Trigonal Sn3Zn3Se5Te from first principles

This crystal was built from Mg3Cd3Se5Te (P3m1; itself made from CdSe by substitution) by replacing Cd by Zn, then replacing Mg by Sn.

How was it computed?
VASP relaxed the cell in PBEsol, with PBE PAW potentials (Zn, Se, Sn_d, Te), a 450 eV cutoff, Gaussian smearing of 0.02 eV. A copy was also relaxed with the hybrid HSE06 (VASP) and the machine-learned potential SevenNet-0.

Computing times, on virtual CPUs of a shared Intel Xeon server
Method | k-points | One run
PBEsol (VASP) | 7×7×1 | not given
TASK (GPAW) | 7×7×1 | 4.4 min on 2 CPUs
Hartree-Fock (VASP) | 4×4×1 | not given
HSE06 (VASP) | 4×4×1 | not given
SevenNet-0 | n/a | under 1 s on 1 CPU
One run is the wall time to compute the 12-atom cell from scratch, at fixed geometry with those k-points, plus any analysis of its bands, orbitals and charges, which differs between methods. Semilocal runs correct the energies, forces and stresses of HSE06 (VASP) for a coarse k-mesh, and a single run's time leaves them out.

The cell's proportions changed by 23% as it relaxed. A machine-learned potential finds that this structure, once disturbed, distorts and gains at least 58 meV per atom. Spin-orbit coupling is left out of the properties listed below, though the crystal holds Te. The HSE06 k-mesh is coarse, which can put its gap about 0.1 eV off.

Where are the atoms?
The crystal is trigonal (P3m1). Its primitive cell in POSCAR format:
Sn3Zn3Se5Te
1.0
4.0669 0 0
-2.0335 3.5221 0
0 0 24.544
Sn Se Zn Te
3 5 3 1
Direct
0.3333 0.6667 0.3298
0.3333 0.6667 0.6589
0.6667 0.3333 0.8518
0.6667 0.3333 0.2683
0.6667 0.3333 0.598
0.3333 0.6667 0.4663
0.6667 0.3333 0.9867
0.3333 0.6667 0.79
0.6667 0.3333 0.1659
0.6667 0.3333 0.4938
0.3333 0.6667 0.0149
0.3333 0.6667 0.1272

What does the calculation predict?
Method | Band gap (eV) | Formation energy (eV/atom) | Volume per atom (Å³) | Highest TO phonon at Γ (cm⁻¹)
PBEsol | 0.03 | −0.339 | 29.30 | 214
HSE06 | 0.52 | −0.453 | 31.05 | n/a
SevenNet-0 | n/a | −0.460 | 30.72 | 196

Hartree-Fock typically makes a semiconductor's gap 5.9 eV too wide. Hartree-Fock in the program VASP disagrees on the band gap, giving 4.55 eV.

What is known of its stability?
At 0 K, PBEsol finds it unstable, with imaginary vibration at the zone centre (down to 27i cm⁻¹).